Relaxed structures from a DFT study of interstitial Mg in Si2CN4 (Aea2)

They can include metastable forms and reference structures, such as a clean host or a free molecule. Learned potentials proposed many of the starting structures, and made any amorphous part.

A periodic cell (C12MgN48Si24, charge -2), relaxed in HSE06:
85
Lattice="10.9346 0 0 5.4673 -6.963 -7.2743 5.4673 6.963 -7.2743" pbc="T T T"
C 10.993 -0.002 -14.276
C 16.384 0.045 -14.304
N 19.457 -1.152 -11.877
C 19.168 0.007 -11.913
C 13.715 0.052 -11.858
N 18.887 1.168 -11.925
N 13.875 -1.139 -11.823
N 13.555 1.242 -11.844
Si 7.653 -4.269 -9.724
Si 13.137 -4.085 -9.666
Si 10.365 -2.811 -9.678
Si 15.902 -2.815 -9.679
Si 16.932 2.812 -9.663
Si 11.393 2.896 -9.668
Si 14.2 4.184 -9.654
Si 8.562 4.262 -9.741
N 16.254 -1.178 -9.487
N 10.713 -1.143 -9.493
C 10.863 0.049 -9.472
C 16.391 0.012 -9.456
N 11.04 1.241 -9.415
N 16.425 1.212 -9.438
N 10.169 3.914 -8.958
N 17.103 -3.771 -8.912
N 11.635 -3.706 -8.911
N 8.891 -3.276 -8.913
N 14.372 -3.145 -8.922
N 7.508 3.133 -8.912
N 12.934 3.245 -8.924
N 15.709 3.798 -8.915
C 7.953 -0.002 -7.512
Si 8.746 -2.7 -7.252
Si 13.114 2.857 -7.257
Si 10.365 4.189 -7.262
Si 6.04 -4.128 -7.245
Si 11.443 -4.08 -7.234
Si 14.216 -2.802 -7.245
Si 7.724 2.71 -7.243
Si 15.908 4.134 -7.243
N 5.685 -5.775 -6.962
N 11.075 -5.73 -7.047
N 13.862 -1.159 -6.99
C 13.677 0.026 -7.04
N 13.485 1.21 -7.047
N 5.355 5.772 -6.981
N 10.772 5.816 -6.957
N 8.585 -1.054 -6.927
N 8.257 1.157 -6.833
N 12.981 -3.756 -6.508
N 7.532 -3.718 -6.485
N 15.724 -3.186 -6.504
N 10.27 -3.106 -6.45
N 6.168 3.136 -6.503
N 11.592 3.188 -6.507
N 8.864 3.833 -6.502
N 14.367 3.792 -6.511
Mg 9.641 0.183 -5.684
Si 7.714 -4.074 -4.818
Si 13.131 -4.145 -4.833
Si 4.935 -2.83 -4.826
Si 10.486 -2.694 -4.758
Si 6.021 2.805 -4.827
Si 11.497 2.788 -4.802
Si 8.747 4.175 -4.829
Si 14.228 4.161 -4.833
N 5.25 -1.18 -4.587
C 5.47 -0.003 -4.572
N 11.187 1.139 -4.565
N 5.693 1.174 -4.501
N 10.87 -1.083 -4.448
N 11.63 -3.803 -4.07
N 6.186 -3.741 -4.067
N 3.459 -3.267 -4.086
N 8.919 -3.095 -4.055
N 7.516 3.228 -4.066
N 12.978 3.289 -4.086
N 4.794 3.762 -4.081
N 10.242 3.754 -4.073
C 11.569 -0.023 -4.04
C 12.801 -0.084 -2.951
N 2.291 -1.28 -2.658
N 2.308 1.045 -2.46
N 8.038 1.234 -2.156
N 8.367 -1.141 -2.085
C 8.201 0.046 -2.14

A periodic cell (C12MgN48Si24, charge -3, net moment 1 μB), relaxed in HSE06:
85
Lattice="10.9346 0 0 5.4673 -6.963 -7.2743 5.4673 6.963 -7.2743" pbc="T T T"
C 10.991 -0.002 -14.287
C 16.382 0.042 -14.311
N 19.494 -1.142 -11.892
C 19.188 0.013 -11.929
C 13.686 0.051 -11.873
N 13.531 1.241 -11.859
N 18.897 1.17 -11.946
N 13.835 -1.141 -11.837
Si 7.657 -4.289 -9.734
Si 13.136 -4.089 -9.669
Si 10.36 -2.816 -9.678
Si 15.899 -2.813 -9.69
Si 16.938 2.811 -9.667
Si 11.392 2.901 -9.668
Si 14.208 4.18 -9.667
Si 8.538 4.284 -9.733
N 16.229 -1.173 -9.471
N 10.724 -1.146 -9.502
C 10.871 0.047 -9.479
C 16.37 0.016 -9.449
N 11.048 1.239 -9.428
N 16.405 1.215 -9.435
N 10.167 3.908 -8.96
N 17.1 -3.757 -8.92
N 11.634 -3.71 -8.914
N 8.886 -3.262 -8.915
N 14.368 -3.15 -8.924
N 7.518 3.092 -8.915
N 12.937 3.245 -8.928
N 15.711 3.794 -8.915
C 7.971 -0.004 -7.475
Si 6.04 -4.125 -7.261
Si 8.75 -2.698 -7.25
Si 13.106 2.862 -7.255
Si 10.36 4.184 -7.268
Si 11.438 -4.079 -7.234
Si 14.213 -2.802 -7.248
Si 7.731 2.695 -7.243
Si 15.909 4.133 -7.247
N 11.092 -5.735 -7.054
N 13.483 1.213 -7.056
N 5.68 -5.774 -6.974
N 13.865 -1.156 -7.006
C 13.673 0.029 -7.044
N 5.349 5.772 -6.979
N 10.759 5.817 -6.961
N 8.608 -1.054 -6.899
N 8.278 1.155 -6.798
N 12.978 -3.753 -6.512
N 7.524 -3.711 -6.488
N 15.72 -3.191 -6.507
N 10.26 -3.127 -6.452
N 6.169 3.132 -6.505
N 11.588 3.199 -6.513
N 8.858 3.834 -6.505
N 14.367 3.792 -6.514
Mg 9.697 0.177 -5.626
Si 7.71 -4.067 -4.822
Si 13.125 -4.139 -4.833
Si 4.921 -2.833 -4.827
Si 10.505 -2.663 -4.759
Si 6.02 2.803 -4.83
Si 11.49 2.764 -4.797
Si 8.745 4.177 -4.834
Si 14.221 4.159 -4.833
N 5.243 -1.181 -4.598
C 5.466 -0.005 -4.579
N 5.7 1.17 -4.508
N 11.176 1.161 -4.517
N 10.906 -1.097 -4.449
N 11.624 -3.823 -4.074
N 6.179 -3.737 -4.069
N 3.449 -3.265 -4.086
N 8.921 -3.108 -4.061
N 7.514 3.226 -4.068
N 12.965 3.32 -4.085
N 4.791 3.757 -4.082
N 10.244 3.793 -4.088
C 11.652 -0.026 -3.972
C 12.764 -0.081 -2.97
N 2.27 -1.282 -2.566
N 2.357 1.05 -2.464
N 8.029 1.229 -2.154
N 8.362 -1.146 -2.086
C 8.201 0.042 -2.144

A periodic cell (C12MgN48Si24, charge -4), relaxed in HSE06:
85
Lattice="10.9346 0 0 5.4673 -6.963 -7.2743 5.4673 6.963 -7.2743" pbc="T T T"
C 21.269 0.05 -13.897
C 20.075 0.106 -12.715
N 19.664 1.299 -12.368
N 19.656 -1.034 -12.231
C 13.666 -0.015 -11.876
N 13.436 1.163 -11.866
N 13.873 -1.196 -11.82
Si 13.14 -4.132 -9.694
Si 15.933 -2.877 -9.685
Si 10.415 -2.765 -9.696
Si 17 2.797 -9.739
Si 11.476 2.879 -9.703
Si 14.253 4.135 -9.73
Si 7.773 -4.203 -9.632
Si 8.74 4.282 -9.642
N 10.78 -1.123 -9.484
C 10.948 0.06 -9.503
N 11.13 1.242 -9.471
N 16.277 -1.221 -9.421
C 16.478 -0.038 -9.443
N 16.671 1.147 -9.399
N 11.671 -3.662 -8.965
N 12.999 3.214 -8.958
N 15.755 3.747 -8.965
N 10.263 3.798 -8.957
N 17.131 -3.843 -8.916
N 14.402 -3.223 -8.947
N 8.911 -3.08 -8.921
N 7.539 3.22 -8.942
N 10.568 -5.645 -7.502
Si 11.333 -4.201 -7.325
Si 14.144 -2.858 -7.277
Si 13.096 2.838 -7.27
Si 7.696 2.873 -7.268
Si 15.846 4.198 -7.28
Si 10.411 4.317 -7.294
N 10.553 5.967 -7.264
Si 5.934 -4.235 -7.23
Si 8.74 -2.805 -7.227
N 16.121 5.864 -7.206
N 5.513 -5.853 -7.103
N 13.788 -1.205 -7.074
C 13.565 -0.024 -7.108
N 13.361 1.155 -7.132
N 8.282 -1.171 -6.968
C 8.164 0.022 -7.018
N 8.004 1.213 -7.033
N 12.905 -3.823 -6.58
N 7.488 -3.797 -6.518
N 10.254 -3.118 -6.486
N 15.686 -3.141 -6.522
N 6.189 3.275 -6.519
N 11.637 3.308 -6.488
N 14.394 3.654 -6.525
N 8.925 3.79 -6.502
Si 13.293 -4.276 -4.927
Si 7.692 -4.135 -4.852
Si 6.016 2.877 -4.856
Si 14.248 4.271 -4.895
Si 4.912 -2.795 -4.843
Si 10.529 -2.715 -4.798
Si 11.531 2.71 -4.797
Si 8.798 4.126 -4.832
C 5.473 0.037 -4.658
N 5.64 1.225 -4.677
N 5.313 -1.149 -4.601
N 11.23 1.108 -4.598
N 10.837 -1.176 -4.393
N 11.71 -3.928 -4.152
N 6.177 -3.727 -4.105
N 8.945 -3.23 -4.108
N 3.404 -3.094 -4.07
N 7.545 3.176 -4.104
N 4.811 3.805 -4.083
N 10.291 3.762 -4.078
N 13.058 3.265 -4.046
C 11.113 0.01 -3.842
N 8.383 -1.19 -2.213
C 8.178 -0.008 -2.222
N 7.938 1.168 -2.182
N 2.873 -1.098 -1.899
N 2.68 1.177 -1.881
Mg 11.772 -0.062 -1.707
C 3.362 0.087 -1.536
C 4.652 0.132 -0.501

A periodic cell (C12MgN48Si24, charge -4), relaxed in HSE06:
85
Lattice="10.9346 0 0 5.4673 -6.963 -7.2743 5.4673 6.963 -7.2743" pbc="T T T"
C 21.261 0.05 -13.876
C 20.066 0.104 -12.708
N 19.654 1.296 -12.364
N 19.648 -1.036 -12.227
C 13.679 -0.006 -11.88
N 13.453 1.173 -11.852
N 13.878 -1.189 -11.832
Si 13.128 -4.121 -9.698
Si 15.929 -2.882 -9.678
Si 10.407 -2.769 -9.701
Si 16.997 2.788 -9.73
Si 11.467 2.881 -9.708
Si 14.248 4.138 -9.72
Si 7.784 -4.245 -9.623
Si 8.726 4.297 -9.639
N 10.771 -1.124 -9.495
C 16.453 -0.04 -9.452
C 10.95 0.057 -9.512
N 11.147 1.237 -9.476
N 16.269 -1.225 -9.43
N 16.623 1.148 -9.406
N 11.664 -3.66 -8.968
N 7.542 3.179 -8.957
N 12.997 3.216 -8.962
N 10.254 3.79 -8.967
N 15.758 3.762 -8.97
N 17.125 -3.849 -8.923
N 14.395 -3.22 -8.95
N 8.905 -3.079 -8.927
N 10.538 -5.632 -7.439
Si 11.322 -4.223 -7.328
Si 14.143 -2.859 -7.278
Si 13.093 2.844 -7.274
Si 7.696 2.871 -7.277
Si 15.847 4.197 -7.278
Si 10.401 4.354 -7.315
N 10.587 5.979 -7.257
Si 5.939 -4.235 -7.236
Si 8.737 -2.808 -7.237
N 16.118 5.864 -7.187
N 5.521 -5.857 -7.07
N 13.792 -1.198 -7.083
C 13.562 -0.019 -7.108
N 13.337 1.158 -7.114
N 8.282 -1.174 -6.96
C 8.151 0.018 -7.015
N 7.989 1.208 -7.024
N 12.901 -3.814 -6.58
N 7.489 -3.791 -6.515
N 10.264 -3.081 -6.499
N 15.687 -3.144 -6.526
N 6.187 3.275 -6.524
N 11.633 3.321 -6.502
N 14.393 3.656 -6.529
N 8.928 3.772 -6.505
Si 13.296 -4.272 -4.934
Si 7.693 -4.132 -4.853
Si 6.013 2.874 -4.86
Si 14.244 4.271 -4.895
Si 4.907 -2.796 -4.844
Si 10.524 -2.776 -4.817
Si 11.542 2.791 -4.823
Si 8.791 4.131 -4.847
C 5.47 0.036 -4.66
N 5.643 1.223 -4.685
N 5.311 -1.151 -4.61
N 11.229 1.147 -4.643
N 10.877 -1.204 -4.386
N 11.704 -3.922 -4.146
N 6.181 -3.725 -4.109
N 8.952 -3.213 -4.106
N 3.399 -3.098 -4.08
C 11.111 0.01 -4.077
N 7.541 3.184 -4.109
N 13.045 3.269 -4.052
N 4.804 3.801 -4.089
N 10.279 3.751 -4.076
N 8.41 -1.178 -2.227
C 8.181 0 -2.227
N 7.95 1.177 -2.196
N 2.65 1.165 -1.857
N 2.837 -1.147 -1.79
Mg 11.96 -0.114 -1.454
C 3.456 0.079 -1.493
C 4.61 0.137 -0.519

A periodic cell (C12MgN48Si24, charge +2), relaxed in DD-RSH-CAM:
85
Lattice="10.9346 0 0 5.4673 -6.963 -7.2743 5.4673 6.963 -7.2743" pbc="T T T"
C 10.892 0.023 -14.32
C 16.461 -0.027 -14.336
N 18.86 -1.239 -11.954
C 19.02 -0.019 -11.968
Mg 16.665 -1.335 -11.936
N 14.276 -1.087 -11.927
C 13.787 0.033 -11.942
N 13.403 1.147 -11.918
N 19.005 1.157 -11.938
N 16.364 -1.181 -9.819
Si 7.675 -4.158 -9.681
Si 13.124 -4.105 -9.723
Si 15.88 -2.857 -9.694
Si 10.377 -2.758 -9.707
Si 16.933 2.845 -9.671
Si 11.463 2.864 -9.701
Si 8.721 4.165 -9.685
Si 14.196 4.179 -9.71
N 10.706 -1.12 -9.494
C 16.456 0.006 -9.543
C 10.906 0.056 -9.503
N 11.099 1.232 -9.48
N 16.579 1.167 -9.397
N 11.626 -3.71 -8.963
N 14.371 -3.169 -8.96
N 17.099 -3.756 -8.931
N 8.885 -3.173 -8.946
N 7.507 3.187 -8.938
N 12.965 3.243 -8.944
N 10.244 3.824 -8.935
N 15.699 3.786 -8.942
Si 5.983 -4.137 -7.259
Si 11.468 -4.125 -7.315
Si 8.724 -2.811 -7.27
Si 14.194 -2.809 -7.277
Si 7.656 2.81 -7.265
Si 13.138 2.808 -7.295
Si 10.409 4.123 -7.269
Si 15.85 4.175 -7.269
N 11.151 -5.833 -7.19
N 13.816 -1.185 -7.065
C 13.656 -0.003 -7.095
N 13.501 1.177 -7.093
N 5.632 -5.767 -7.032
N 8.437 -1.167 -7.017
C 8.213 0.004 -7.038
N 7.987 1.176 -7.02
N 16.142 5.814 -7.004
N 10.872 5.747 -6.768
N 7.49 -3.752 -6.515
N 12.969 -3.789 -6.531
N 10.221 -3.27 -6.519
N 15.695 -3.169 -6.514
N 6.156 3.237 -6.522
N 11.625 3.156 -6.511
N 8.893 3.775 -6.524
N 14.347 3.761 -6.52
Si 7.64 -4.123 -4.851
Si 13.157 -4.117 -4.855
Si 10.406 -2.894 -4.854
Si 4.929 -2.755 -4.85
Si 11.469 2.685 -4.865
Si 5.965 2.876 -4.855
Si 14.137 4.125 -4.865
Si 8.727 4.167 -4.872
N 10.807 -1.27 -4.623
N 5.223 -1.106 -4.638
C 10.93 -0.091 -4.634
C 5.439 0.068 -4.63
N 11.05 1.099 -4.598
N 5.653 1.242 -4.579
N 11.63 -3.864 -4.092
N 6.158 -3.708 -4.092
N 3.429 -3.182 -4.083
N 8.905 -3.246 -4.088
N 12.947 3.143 -4.091
N 7.474 3.314 -4.099
N 10.286 3.775 -4.139
N 4.727 3.851 -4.113
N 8.399 -1.134 -2.265
C 8.205 0.042 -2.287
N 8.01 1.221 -2.271
N 2.874 -1.178 -2.163
C 2.717 0.003 -2.184
N 2.562 1.184 -2.15

A periodic cell (C12MgN48Si24, charge +1, net moment 1 μB), relaxed in DD-RSH-CAM:
85
Lattice="10.9346 0 0 5.4673 -6.963 -7.2743 5.4673 6.963 -7.2743" pbc="T T T"
C 10.894 0.033 -14.336
Mg 16.609 -1.188 -12.048
C 13.743 0.029 -11.95
N 18.902 -1.225 -11.931
N 14.205 -1.096 -11.927
C 19.051 -0.008 -11.933
N 13.374 1.149 -11.922
N 19.038 1.169 -11.878
N 16.341 -1.15 -9.857
Si 7.668 -4.156 -9.684
Si 13.127 -4.114 -9.706
Si 10.397 -2.797 -9.68
Si 15.876 -2.83 -9.715
Si 11.456 2.85 -9.698
Si 16.933 2.864 -9.675
Si 8.727 4.162 -9.687
Si 14.191 4.171 -9.709
C 16.444 0.031 -9.567
N 10.742 -1.153 -9.467
C 10.932 0.025 -9.495
N 11.121 1.203 -9.493
N 16.571 1.19 -9.405
N 14.373 -3.155 -8.959
N 11.621 -3.779 -8.943
N 17.095 -3.727 -8.935
N 8.887 -3.188 -8.942
N 7.504 3.194 -8.935
N 12.963 3.234 -8.944
N 10.236 3.798 -8.941
N 15.698 3.796 -8.936
Si 11.457 -4.254 -7.27
Si 5.979 -4.12 -7.265
Si 8.741 -2.826 -7.266
Si 14.182 -2.808 -7.272
Si 7.661 2.808 -7.265
Si 13.14 2.819 -7.287
Si 10.423 4.167 -7.273
Si 15.855 4.179 -7.262
N 5.607 -5.753 -7.058
N 13.819 -1.175 -7.065
C 8.199 -0.008 -7.053
C 13.675 0.008 -7.093
N 13.541 1.192 -7.089
N 8.426 -1.178 -7.03
N 7.964 1.162 -7.04
N 16.174 5.818 -7.013
N 11.196 -5.872 -6.862
N 10.865 5.734 -6.784
N 7.487 -3.753 -6.516
N 12.975 -3.784 -6.524
N 10.231 -3.268 -6.521
N 15.697 -3.155 -6.518
N 11.624 3.133 -6.522
N 6.157 3.234 -6.516
N 8.895 3.753 -6.524
N 14.349 3.783 -6.511
Si 7.639 -4.126 -4.853
Si 13.157 -4.125 -4.857
Si 10.401 -2.888 -4.864
Si 11.468 2.705 -4.871
Si 8.726 4.158 -4.881
Si 4.926 -2.761 -4.849
Si 5.969 2.874 -4.848
Si 14.143 4.136 -4.849
N 10.767 -1.251 -4.631
N 5.238 -1.112 -4.639
C 10.916 -0.074 -4.629
C 5.447 0.062 -4.629
N 11.058 1.113 -4.58
N 5.655 1.238 -4.584
N 11.638 -3.825 -4.085
N 6.154 -3.715 -4.092
N 3.427 -3.176 -4.087
N 8.904 -3.25 -4.086
N 12.953 3.142 -4.093
N 7.478 3.301 -4.09
N 4.735 3.844 -4.098
N 10.286 3.791 -4.149
N 8.396 -1.143 -2.272
C 8.219 0.036 -2.284
N 8.058 1.219 -2.269
N 2.873 -1.177 -2.179
C 2.706 0.001 -2.185
N 2.523 1.179 -2.148
C 5.481 -0.047 -0.065

A periodic cell (C12MgN48Si24), relaxed in DD-RSH-CAM:
85
Lattice="10.9346 0 0 5.4673 -6.963 -7.2743 5.4673 6.963 -7.2743" pbc="T T T"
C 10.998 -0.02 -14.325
C 16.364 0.07 -14.319
N 13.851 -1.112 -11.852
N 19.531 -1.114 -11.926
C 19.16 0.019 -11.941
C 13.71 0.075 -11.869
N 18.791 1.15 -11.923
N 13.571 1.257 -11.837
Si 7.66 -4.296 -9.752
Si 8.583 4.267 -9.762
Si 13.179 -4.135 -9.722
Si 10.412 -2.857 -9.685
Si 15.91 -2.829 -9.669
Si 16.941 2.816 -9.677
Si 11.389 2.853 -9.676
Si 14.185 4.124 -9.64
N 10.708 -1.187 -9.455
C 10.867 0.001 -9.482
C 16.394 -0.005 -9.476
N 11.02 1.19 -9.464
N 16.586 1.171 -9.471
N 16.202 -1.181 -9.43
N 10.175 3.877 -8.956
N 11.68 -3.787 -8.935
N 17.135 -3.764 -8.916
N 8.935 -3.345 -8.919
N 14.396 -3.239 -8.919
N 7.519 3.14 -8.901
N 12.926 3.2 -8.915
N 15.692 3.738 -8.912
Si 6.032 -4.154 -7.26
Si 8.759 -2.86 -7.288
Si 14.215 -2.821 -7.257
Si 15.893 4.13 -7.254
Si 10.399 4.208 -7.278
Si 11.457 -4.079 -7.234
N 8.341 -1.154 -7.218
Si 7.715 2.831 -7.233
Si 13.117 2.823 -7.241
N 13.878 -1.172 -7.078
C 13.664 0.002 -7.068
N 5.706 -5.803 -7.012
N 11.057 -5.71 -7.026
C 8.249 0.005 -7.043
N 13.45 1.175 -7.023
N 5.343 5.764 -7.045
N 10.749 5.849 -7.017
N 8.225 1.189 -6.69
N 7.525 -3.727 -6.475
N 12.974 -3.747 -6.5
N 15.721 -3.214 -6.511
N 10.269 -3.052 -6.46
N 6.181 3.149 -6.509
N 11.609 3.217 -6.493
N 8.904 3.829 -6.492
N 14.377 3.768 -6.509
Si 7.703 -4.076 -4.802
Si 13.115 -4.148 -4.834
Si 4.923 -2.847 -4.835
Si 6.021 2.799 -4.839
Si 11.522 2.853 -4.789
Si 8.755 4.229 -4.832
Si 14.248 4.185 -4.841
Si 10.459 -2.621 -4.737
Mg 9.254 0.725 -4.7
N 5.209 -1.177 -4.625
C 5.476 -0.018 -4.622
N 5.796 1.137 -4.591
N 10.666 -0.95 -4.394
N 11.162 1.238 -4.428
N 6.18 -3.74 -4.065
N 11.63 -3.717 -4.062
N 3.459 -3.296 -4.09
N 8.896 -3.067 -4.055
N 7.538 3.226 -4.111
N 12.996 3.336 -4.077
N 4.806 3.739 -4.081
N 10.24 3.792 -4.071
C 11.514 0.024 -4.03
C 12.812 -0.1 -2.991
N 2.291 -1.294 -2.716
N 8.227 1.145 -2.639
N 2.316 1.03 -2.526
C 8.266 -0.02 -2.271
N 8.36 -1.171 -2.034

A periodic cell (C12MgN48Si24, charge -1, net moment 1 μB), relaxed in DD-RSH-CAM:
85
Lattice="10.9346 0 0 5.4673 -6.963 -7.2743 5.4673 6.963 -7.2743" pbc="T T T"
C 10.985 -0.005 -14.3
C 16.381 0.053 -14.318
N 19.467 -1.144 -11.9
C 19.167 0.006 -11.937
C 13.71 0.051 -11.867
N 13.532 1.231 -11.851
N 18.871 1.156 -11.941
N 13.89 -1.13 -11.838
Si 7.635 -4.265 -9.723
Si 13.137 -4.094 -9.656
Si 10.37 -2.81 -9.671
Si 15.895 -2.824 -9.664
Si 16.93 2.817 -9.653
Si 11.389 2.899 -9.66
Si 14.191 4.18 -9.65
Si 8.563 4.279 -9.748
N 16.247 -1.179 -9.477
N 10.665 -1.131 -9.481
C 16.402 0.001 -9.466
C 10.854 0.051 -9.48
N 11.041 1.234 -9.429
N 16.544 1.184 -9.414
N 17.109 -3.751 -8.892
N 11.64 -3.693 -8.9
N 8.892 -3.282 -8.902
N 14.376 -3.167 -8.907
N 7.499 3.167 -8.897
N 12.924 3.254 -8.91
N 15.69 3.767 -8.902
N 10.159 3.907 -8.946
C 8.034 -0.005 -7.337
Si 10.375 4.201 -7.258
Si 6.024 -4.137 -7.236
Si 11.454 -4.084 -7.229
Si 8.749 -2.782 -7.242
Si 14.213 -2.801 -7.238
Si 7.712 2.787 -7.237
Si 13.114 2.85 -7.249
Si 15.896 4.138 -7.239
N 11.096 -5.732 -7.057
C 13.672 0.023 -7.061
N 13.448 1.195 -7.066
N 5.703 -5.789 -6.986
N 13.889 -1.149 -7.021
N 5.323 5.78 -7.014
N 10.743 5.836 -6.981
N 8.586 -1.094 -6.938
N 8.244 1.184 -6.858
N 7.514 -3.714 -6.463
N 12.973 -3.735 -6.49
N 15.713 -3.199 -6.49
N 6.176 3.16 -6.487
N 11.599 3.205 -6.496
N 8.887 3.816 -6.476
N 14.374 3.769 -6.495
N 10.263 -3.122 -6.444
Mg 9.72 0.193 -5.695
Si 13.139 -4.152 -4.828
Si 7.708 -4.082 -4.796
Si 4.93 -2.83 -4.818
Si 6.016 2.811 -4.813
Si 11.498 2.804 -4.795
Si 8.744 4.182 -4.808
Si 14.223 4.163 -4.826
Si 10.493 -2.712 -4.75
N 5.227 -1.169 -4.615
C 5.465 -0.003 -4.602
N 11.193 1.141 -4.591
N 5.723 1.163 -4.558
N 10.861 -1.076 -4.5
N 6.187 -3.724 -4.051
N 3.461 -3.277 -4.075
C 11.565 -0.023 -4.076
N 7.51 3.235 -4.053
N 12.97 3.305 -4.073
N 4.782 3.748 -4.064
N 10.235 3.749 -4.055
N 11.645 -3.793 -4.049
N 8.929 -3.111 -4.047
C 12.797 -0.08 -2.975
N 2.304 -1.263 -2.691
N 2.259 1.057 -2.495
C 8.2 0.041 -2.161
N 8.01 1.218 -2.18
N 8.394 -1.135 -2.118

A periodic cell (C12MgN48Si24, charge -2), relaxed in DD-RSH-CAM:
85
Lattice="10.9346 0 0 5.4673 -6.963 -7.2743 5.4673 6.963 -7.2743" pbc="T T T"
C 10.983 0.003 -14.302
C 16.39 0.047 -14.32
N 19.461 -1.145 -11.909
C 13.708 0.049 -11.872
C 19.17 0.007 -11.936
N 13.521 1.228 -11.858
N 18.886 1.16 -11.945
N 13.893 -1.131 -11.844
Si 7.645 -4.256 -9.712
Si 13.133 -4.091 -9.656
Si 10.366 -2.81 -9.665
Si 15.895 -2.815 -9.667
Si 16.935 2.808 -9.65
Si 11.397 2.893 -9.66
Si 8.559 4.268 -9.737
Si 14.202 4.18 -9.646
N 16.21 -1.171 -9.491
N 10.701 -1.136 -9.507
C 10.868 0.047 -9.49
C 16.383 0.007 -9.468
N 16.469 1.196 -9.456
N 11.06 1.23 -9.442
N 11.638 -3.697 -8.894
N 17.107 -3.747 -8.895
N 8.893 -3.271 -8.897
N 14.377 -3.173 -8.904
N 7.498 3.156 -8.891
N 12.93 3.257 -8.905
N 15.7 3.773 -8.897
N 10.163 3.891 -8.94
C 7.947 -0.015 -7.484
Si 10.368 4.191 -7.251
Si 6.039 -4.125 -7.236
Si 11.446 -4.082 -7.221
Si 14.214 -2.805 -7.236
Si 8.745 -2.701 -7.234
Si 7.73 2.712 -7.228
Si 13.115 2.851 -7.245
Si 15.905 4.136 -7.233
N 11.109 -5.739 -7.055
C 13.674 0.022 -7.062
N 13.458 1.194 -7.067
N 5.699 -5.781 -6.991
N 13.881 -1.153 -7.022
N 5.317 5.787 -7.011
N 10.751 5.829 -6.989
N 8.614 -1.053 -6.919
N 8.268 1.154 -6.84
N 7.523 -3.708 -6.466
N 12.974 -3.738 -6.487
N 15.715 -3.2 -6.486
N 6.179 3.162 -6.486
N 11.602 3.203 -6.489
N 8.879 3.82 -6.482
N 14.374 3.77 -6.493
N 10.263 -3.129 -6.434
Mg 9.671 0.186 -5.713
Si 7.711 -4.078 -4.806
Si 13.137 -4.148 -4.821
Si 4.933 -2.822 -4.815
Si 6.017 2.812 -4.818
Si 11.497 2.785 -4.789
Si 8.746 4.174 -4.818
Si 14.222 4.161 -4.822
Si 10.493 -2.701 -4.748
N 5.226 -1.164 -4.607
C 5.463 0.003 -4.597
N 11.199 1.131 -4.582
N 10.877 -1.083 -4.471
N 5.703 1.17 -4.54
N 6.19 -3.72 -4.05
N 3.463 -3.272 -4.074
C 11.573 -0.029 -4.06
N 12.97 3.303 -4.069
N 10.235 3.742 -4.056
N 4.782 3.753 -4.063
N 11.646 -3.792 -4.049
N 8.931 -3.12 -4.039
N 7.506 3.244 -4.048
C 12.808 -0.079 -2.959
N 2.325 -1.257 -2.666
N 2.267 1.063 -2.479
C 8.197 0.041 -2.165
N 8.004 1.218 -2.178
N 8.391 -1.134 -2.121

A periodic cell (C12MgN48Si24, charge -3, net moment 1 μB), relaxed in DD-RSH-CAM:
85
Lattice="10.9346 0 0 5.4673 -6.963 -7.2743 5.4673 6.963 -7.2743" pbc="T T T"
C 10.981 0.003 -14.312
C 16.387 0.045 -14.327
C 19.187 0.012 -11.95
N 18.894 1.162 -11.962
N 13.858 -1.133 -11.854
N 19.492 -1.136 -11.924
C 13.682 0.048 -11.884
N 13.499 1.227 -11.871
Si 7.649 -4.275 -9.724
Si 13.13 -4.096 -9.658
Si 10.36 -2.814 -9.665
Si 15.892 -2.814 -9.676
Si 16.94 2.806 -9.653
Si 11.395 2.899 -9.659
Si 14.21 4.176 -9.659
Si 8.536 4.29 -9.731
N 16.188 -1.168 -9.476
N 10.71 -1.137 -9.515
C 10.874 0.046 -9.496
C 16.364 0.01 -9.46
N 11.066 1.229 -9.453
N 16.452 1.198 -9.45
N 11.636 -3.699 -8.897
N 17.104 -3.735 -8.901
N 8.889 -3.258 -8.899
N 14.372 -3.177 -8.907
N 7.506 3.121 -8.893
N 12.933 3.258 -8.91
N 15.701 3.769 -8.897
N 10.161 3.887 -8.942
C 7.965 -0.016 -7.452
Si 10.363 4.187 -7.256
Si 6.038 -4.121 -7.249
Si 11.44 -4.081 -7.221
Si 14.21 -2.804 -7.239
Si 8.751 -2.7 -7.232
Si 7.737 2.697 -7.228
Si 13.106 2.855 -7.245
Si 15.907 4.134 -7.236
N 11.124 -5.744 -7.064
C 13.669 0.024 -7.065
N 13.459 1.197 -7.078
N 5.693 -5.78 -7.001
N 13.882 -1.15 -7.036
N 5.314 5.788 -7.01
N 10.737 5.831 -6.992
N 8.635 -1.053 -6.895
N 8.289 1.151 -6.81
N 7.516 -3.702 -6.47
N 12.971 -3.737 -6.491
N 15.71 -3.203 -6.489
N 6.18 3.157 -6.487
N 11.599 3.217 -6.495
N 8.874 3.819 -6.485
N 14.374 3.769 -6.496
N 10.254 -3.149 -6.434
Mg 9.73 0.177 -5.655
Si 7.708 -4.071 -4.81
Si 13.131 -4.143 -4.82
Si 4.921 -2.825 -4.816
Si 6.015 2.81 -4.819
Si 11.49 2.762 -4.785
Si 8.745 4.175 -4.822
Si 14.216 4.159 -4.823
Si 10.514 -2.668 -4.748
N 5.222 -1.166 -4.617
C 5.458 0.001 -4.602
N 10.915 -1.1 -4.473
N 5.704 1.167 -4.544
N 11.192 1.155 -4.542
N 11.64 -3.813 -4.052
N 6.185 -3.716 -4.052
N 3.456 -3.273 -4.074
N 7.504 3.242 -4.05
N 12.957 3.334 -4.07
N 4.781 3.75 -4.064
N 10.233 3.776 -4.067
N 8.932 -3.133 -4.045
C 11.659 -0.031 -3.991
C 12.768 -0.075 -2.986
N 2.306 -1.261 -2.592
N 2.316 1.068 -2.483
C 8.196 0.037 -2.168
N 7.996 1.213 -2.177
N 8.385 -1.139 -2.121
